Relaxed structures: KNa2VO4

In KNa2VO4, every K atom was replaced by Rb or Cs. Each began in the structure of KNa2VO4, and the atoms and the lattice relaxed within its symmetry.

KNa2VO4 (I-42m), relaxed in PBEsol (GPAW):
{"group": "I-42m", "cell": {"a": 5.741, "c": 7.278}, "sites": [["K", "2a", 0, 0, 0], ["Na", "4d", 0, 0.5, 0.25], ["O", "8i", 0.1748, 0.1748, 0.3664], ["V", "2b", 0, 0, 0.5]]}

KNa2VO4 (I-42m), relaxed in SCAN+rVV10 (VASP):
{"group": "I-42m", "cell": {"a": 5.711, "c": 7.144}, "sites": [["K", "2a", 0, 0, 0], ["Na", "4d", 0, 0.5, 0.25], ["O", "8i", 0.1756, 0.1756, 0.3637], ["V", "2b", 0, 0, 0.5]]}

RbNa2VO4 (I-42m), relaxed in PBEsol (GPAW):
{"group": "I-42m", "cell": {"a": 5.792, "c": 7.451}, "sites": [["Na", "4d", 0, 0.5, 0.25], ["O", "8i", 0.172, 0.172, 0.3674], ["Rb", "2a", 0, 0, 0], ["V", "2b", 0, 0, 0.5]]}

RbNa2VO4 (I-42m), relaxed in r2SCAN (VASP):
{"group": "I-42m", "cell": {"a": 5.787, "c": 7.467}, "sites": [["Na", "4d", 0, 0.5, 0.25], ["O", "8i", 0.1721, 0.1721, 0.367], ["Rb", "2a", 0, 0, 0], ["V", "2b", 0, 0, 0.5]]}

RbNa2VO4 (I-42m), relaxed in SCAN+rVV10 (VASP):
{"group": "I-42m", "cell": {"a": 5.75, "c": 7.379}, "sites": [["Na", "4d", 0, 0.5, 0.25], ["O", "8i", 0.1729, 0.1729, 0.3656], ["Rb", "2a", 0, 0, 0], ["V", "2b", 0, 0, 0.5]]}

CsNa2VO4 (I-42m), relaxed in r2SCAN (VASP):
{"group": "I-42m", "cell": {"a": 5.876, "c": 7.746}, "sites": [["Cs", "2a", 0, 0, 0], ["Na", "4d", 0, 0.5, 0.25], ["O", "8i", 0.1679, 0.1679, 0.3692], ["V", "2b", 0, 0, 0.5]]}

CsNa2VO4 (I-42m), relaxed in SCAN+rVV10 (VASP):
{"group": "I-42m", "cell": {"a": 5.841, "c": 7.651}, "sites": [["Cs", "2a", 0, 0, 0], ["Na", "4d", 0, 0.5, 0.25], ["O", "8i", 0.1686, 0.1686, 0.3677], ["V", "2b", 0, 0, 0.5]]}

RbNa2VO4 (I-42m), held on the lattice of KNa2VO4, relaxed in HSE06 (VASP):
{"group": "I-42m", "cell": {"a": 5.727, "c": 7.467}, "sites": [["Na", "4d", 0, 0.5, 0.25], ["O", "8i", 0.1723, 0.1723, 0.3686], ["Rb", "2a", 0, 0, 0], ["V", "2b", 0, 0, 0.5]]}

RbNa2VO4 (I-42m), held on the lattice of KNa2VO4, relaxed in PBEsol (GPAW):
{"group": "I-42m", "cell": {"a": 5.741, "c": 7.278}, "sites": [["Na", "4d", 0, 0.5, 0.25], ["O", "8i", 0.1733, 0.1733, 0.3649], ["Rb", "2a", 0, 0, 0], ["V", "2b", 0, 0, 0.5]]}

RbNa2VO4 (I-42m), held on the lattice of KNa2VO4, relaxed in r2SCAN (VASP):
{"group": "I-42m", "cell": {"a": 5.737, "c": 7.25}, "sites": [["Na", "4d", 0, 0.5, 0.25], ["O", "8i", 0.1735, 0.1735, 0.3639], ["Rb", "2a", 0, 0, 0], ["V", "2b", 0, 0, 0.5]]}

RbNa2VO4 (I-42m), held on the lattice of KNa2VO4, relaxed in SCAN+rVV10 (VASP):
{"group": "I-42m", "cell": {"a": 5.711, "c": 7.142}, "sites": [["Na", "4d", 0, 0.5, 0.25], ["O", "8i", 0.1742, 0.1742, 0.3624], ["Rb", "2a", 0, 0, 0], ["V", "2b", 0, 0, 0.5]]}
